Relaxed structures: WMoC2

One point defect at a time was put into WMoC2: W vacancy; C interstitial. The perfect cell has 32 atoms. Its lattice was held, and the atoms relaxed.

A neutral C interstitial in WMoC2 (Pmm2), 32-atom cell, relaxed in PBEsol:
{"group": "Fmm2", "cell": {"a": 11.27, "b": 11.579, "c": 10.028}, "sites": [["C", "4a", 0, 0, 0.1665], ["C", "4a", 0, 0, 0.3296], ["C", "4a", 0, 0, 0.6653], ["C", "8b", 0.25, 0.25, 0.1629], ["C", "8c", 0, 0.1237, 0.4143], ["C", "8c", 0, 0.1251, 0.9163], ["C", "8c", 0, 0.2487, 0.6629], ["C", "8d", 0.2494, 0, 0.665], ["C", "16e", 0.2489, 0.1253, 0.9157], ["Mo", "16e", 0.1246, 0.1251, 0.748], ["Mo", "16e", 0.1279, 0.1283, 0.2456], ["W", "8d", 0.125, 0, 0.9986], ["W", "8d", 0.128, 0, 0.5032], ["W", "16e", 0.1255, 0.2498, 0.4981]]}
